GaSnBi2 (Fm-3m)

The starting structure is a calculated one from the Alexandria database (agm002337947).

Method
Our DFT code relaxed the cell in r2SCAN, with our DFT code's soft PAW datasets, plane waves to 500 eV, Gaussian smearing of 0.1 eV. A copy was also relaxed with the hybrid HSE06 (our DFT code) and PBEsol (our DFT code).

Computing times, on virtual CPUs of a shared AMD EPYC server
Method | k-points | One run
r2SCAN (our DFT code) | 9×9×9 | 27 s on 1 CPU
r2SCAN (GPAW) | 9×9×9 | not given
PBEsol (our DFT code) | 9×9×9 | 19 s on 1 CPU
rMS-RPBEl (VASP) | 9×9×9 | not given
LAK (VASP) | 9×9×9 | not given
HSE06 (our DFT code) | 7×7×7 | 41 s on 4 CPUs
HSE12s+SOC (our DFT code) | 7×7×7 | 76 s on 12 CPUs
RPA@r2SCAN (VASP) | n/a | not given
One run is the wall time to compute the 4-atom cell from scratch, at fixed geometry with those k-points, plus any analysis of its bands, orbitals and charges, which differs between methods. The RPA's time for a cell covers about twenty starts of its program, on the primitive cell and several k-meshes, which count as one run.

A machine-learned potential finds that this structure, once disturbed, distorts and gains at least 62 meV per atom. The Fermi velocity is from interpolated bands, which at times puts it 10 to 20% too low. HSE06 tends to make a metal's bands too wide and its moments too large, so a GGA is often nearer to measurement. The density of states is a broadened average over interpolated bands, and can be 20% or more from the value at the Fermi level itself.

Properties
Formation energy (eV/atom): r2SCAN gives 0.261, HSE06 gives 0.205, PBEsol gives 0.089
Volume per atom (Å³): r2SCAN gives 27.43, HSE06 gives 27.48, PBEsol gives 26.43
Bulk modulus (GPa): HSE06 gives 49
Density of states at E_F (states/eV per atom): r2SCAN gives 0.61, HSE06 gives 0.58, PBEsol gives 0.62
Highest phonon at Γ (cm⁻¹): PBEsol gives 90
Mean Fermi velocity (10⁵ m/s): r2SCAN gives 10.0, HSE06 gives 11.0, PBEsol gives 9.8

It has no band gap in r2SCAN. It has none in HSE06 or HSE12s+SOC either. With 12×12×12 k-points in place of 9×9×9, r2SCAN gives a mean Fermi velocity of 11.3 × 10⁵ m/s. LAK in the program VASP disagrees on the volume per atom, giving 30.75 Å³.

Stability
At 0 K, AM05 in the program VASP finds no imaginary vibration at the zone centre, though the machine-learned potential SevenNet-l3i5 finds almost no stiffness against one strain. In r2SCAN it is unstable against its elements. The RPA's numerical error is about 5 meV per atom in a crystal with a clear gap and 15 in one without, or at times three times that, so it doesn't resolve smaller differences. In RPA@r2SCAN (VASP), at the r2SCAN geometry, this crystal's formation energy from the elements is 0.162 eV/atom.

Structure
The crystal is cubic (Fm-3m). Its primitive cell in POSCAR format:
GaSnBi2
1.0
0 3.7996 3.7996
3.7996 0 3.7996
3.7996 3.7996 0
Ga Sn Bi
1 1 2
Direct
0 0 0
0.5 0.5 0.5
0.25 0.25 0.25
0.75 0.75 0.75